Relaxed structures: NiPdGe2

Films of NiPdGe2 were cut with (010) or (100) faces. Each has the bulk's composition, and bare surfaces. Indices refer to the conventional cell of the ordered crystal (Pmn21). The in-plane lattice was held at the bulk's, and all atoms relaxed.

The (010) surface of NiPdGe2 (Pmn21), 11.3 Å film, relaxed in PBE (GPAW):
16
Lattice="6.0963 0 0 0 3.5239 0 0 0 23.5146" pbc="T T F"
Ge 2.374 0.881 6.584
Pd 4.929 0.881 7.424
Ni 1.175 2.643 7.661
Ge 3.582 2.643 8.509
Ge 0.475 0.881 9.248
Ni 4.245 0.881 10.343
Pd 1.98 2.643 10.407
Ge 5.625 2.643 11.322
Ge 2.577 0.881 12.192
Pd 5.029 0.881 13.107
Ni 1.197 2.643 13.172
Ge 3.523 2.643 14.266
Ge 0.534 0.881 15.006
Ni 4.223 0.881 15.854
Pd 1.881 2.643 16.091
Ge 5.422 2.643 16.931

The (100) surface of NiPdGe2 (Pmn21), 8.8 Å film, relaxed in PBE (GPAW):
20
Lattice="5.6635 0 0 0 6.0963 0 0 0 20.0329" pbc="T T F"
Ge 4.671 3.394 6.541
Ge 1.782 5.66 6.537
Pd 2.73 1.91 6.571
Ni 5.651 1.182 6.803
Ge 3.89 0.466 8.202
Ni 2.849 4.253 8.231
Ge 1.06 2.586 8.286
Pd 0.037 4.938 8.284
Ni 5.64 1.188 10.016
Pd 2.791 1.878 10.016
Ge 4.544 3.531 10.016
Ge 1.816 5.588 10.016
Ge 1.06 2.586 11.747
Pd 0.037 4.938 11.749
Ge 3.89 0.466 11.831
Ni 2.849 4.253 11.801
Ni 5.651 1.182 13.23
Pd 2.73 1.91 13.462
Ge 4.671 3.394 13.492
Ge 1.782 5.66 13.496
